Relaxed structures: Sr2Bi2O4BrCl

Biaxial strain was applied to Sr2Bi2O4BrCl in the (001) plane. Positive strain is tensile. Indices refer to the conventional cell of the ordered crystal (Amm2). The atoms and the rest of the lattice relaxed, so that the only stress is the imposed one.

Sr2Bi2O4BrCl (Amm2), -0.75% biaxial strain in the (001) plane, relaxed in PBE (VASP):
{"group": "Amm2", "cell": {"a": 5.663, "b": 5.785, "c": 13.054}, "sites": [["Bi", "2a", 0, 0, 0.5792], ["Bi", "2b", 0.5, 0, 0.4203], ["Br", "2a", 0, 0, 0.2449], ["Cl", "2b", 0.5, 0, 0.7575], ["O", "8f", 0.25, 0.2349, 0.4998], ["Sr", "2a", 0, 0, 0.8946], ["Sr", "2b", 0.5, 0, 0.1041]]}

Sr2Bi2O4BrCl (Amm2), -1.5% biaxial strain in the (001) plane, relaxed in PBE (VASP):
{"group": "Amm2", "cell": {"a": 5.62, "b": 5.741, "c": 13.133}, "sites": [["Bi", "2a", 0, 0, 0.5794], ["Bi", "2b", 0.5, 0, 0.4201], ["Br", "2a", 0, 0, 0.2454], ["Cl", "2b", 0.5, 0, 0.7569], ["O", "8f", 0.25, 0.2359, 0.4998], ["Sr", "2a", 0, 0, 0.894], ["Sr", "2b", 0.5, 0, 0.1048]]}

Sr2Bi2O4BrCl (Amm2), -2.25% biaxial strain in the (001) plane, relaxed in PBE (VASP):
{"group": "Amm2", "cell": {"a": 5.577, "b": 5.697, "c": 13.214}, "sites": [["Bi", "2a", 0, 0, 0.5796], ["Bi", "2b", 0.5, 0, 0.4199], ["Br", "2a", 0, 0, 0.2459], ["Cl", "2b", 0.5, 0, 0.7563], ["O", "8f", 0.25, 0.2368, 0.4999], ["Sr", "2a", 0, 0, 0.8934], ["Sr", "2b", 0.5, 0, 0.1055]]}

Sr2Bi2O4BrCl (Amm2), -2.25% biaxial strain in the (001) plane, other dimensions held, relaxed in PBE (VASP):
{"group": "Amm2", "cell": {"a": 5.577, "b": 5.697, "c": 12.979}, "sites": [["Bi", "2a", 0, 0, 0.5809], ["Bi", "2b", 0.5, 0, 0.4188], ["Br", "2a", 0, 0, 0.246], ["Cl", "2b", 0.5, 0, 0.7557], ["O", "8f", 0.25, 0.2367, 0.4999], ["Sr", "2a", 0, 0, 0.8923], ["Sr", "2b", 0.5, 0, 0.1067]]}
